Relaxed structures: WSTe

In WSTe, every W atom was replaced by Nb, Mo or Sn. Each began in the structure of WSTe, and the atoms and the lattice relaxed within its symmetry.

SnSTe (R3m), unstable to distortion according to a learned potential, relaxed in PBE+D3(BJ) (VASP):
{"group": "R3m", "cell": {"a": 3.898, "c": 17.242}, "sites": [["S", "3a", 0, 0, 0.234], ["Sn", "3a", 0, 0, 0.9921], ["Te", "3a", 0, 0, 0.4425]]}

SnSTe (R3m), held on the lattice of WSTe, relaxed in PBE+D3(BJ) (VASP):
{"group": "R3m", "cell": {"a": 3.324, "c": 19.132}, "sites": [["S", "3a", 0, 0, 0.2321], ["Sn", "3a", 0, 0, 0.9879], ["Te", "3a", 0, 0, 0.4487]]}
